Cd3BeZnSeTe4 (C222)

This crystal was derived from Cd3Hg2SeTe4 (I-4m2; itself made from CdTe by substitution) by replacing 50% of the Hg by Zn in an ordered pattern, then replacing Hg by Be.

Method
VASP relaxed the cell in r2SCAN, with PBE PAW potentials (Be, Zn, Se, Cd, Te), a 450 eV cutoff, Gaussian smearing of 0.02 eV. That geometry also served for the hybrid HSE06@PBE (GPAW). A copy was also relaxed with PBE (VASP).

Computing times, on virtual CPUs of a shared server
Method | k-points | One run
r2SCAN (VASP) | 3×3×3 | not given
r2SCAN (GPAW) | 3×3×3 | 29 min on 8 CPUs
PBE (VASP) | 3×3×3 | not given
rSCAN (VASP) | 3×3×3 | not given
HSE06@PBE (GPAW) | 2×2×2 | 7.9 min on 6 CPUs
One run is the wall time to compute the 20-atom cell from scratch, at fixed geometry with those k-points, plus any analysis of its bands, orbitals and charges, which differs between methods.

Spin-orbit coupling is left out of the properties listed below, though the crystal holds Te.

Structure
data_Cd3BeZnSeTe4
_symmetry_space_group_name_H-M 'C222'
_symmetry_Int_Tables_number 21
_cell_length_a 6.167
_cell_length_b 31.407
_cell_length_c 6.169
_cell_angle_alpha 90
_cell_angle_beta 90
_cell_angle_gamma 90
loop_
_atom_site_label
_atom_site_fract_x
_atom_site_fract_y
_atom_site_fract_z
Se1 0.25 0.25 0.7461
Cd1 0 0 0
Cd2 0 0.5 0.5
Cd3 0 0.2995 0.5
Cd4 0 0.2017 0
Te1 0.2386 0.5565 0.2389
Te2 0.2621 0.1447 0.2358
Zn1 0 0.101 0.5
Be1 0 0.3996 0

Properties
Property | r2SCAN | HSE06@PBE | PBE
Band gap (eV) | 1.40 | 1.64 | 0.87
Formation energy (eV/atom) | −0.553 | n/a | −0.442
Volume per atom (Å³) | 29.87 | n/a | 30.60
Harmonic-mean electron mass (m_e) | 0.130 | n/a | 0.091

In r2SCAN the gap is direct; the valence edge is mainly Te p; the conduction edge is mainly Cd s and Te s.

Stability
At 0 K, the machine-learned potential PET-OMat-S finds no imaginary vibration in a supercell of 80 atoms.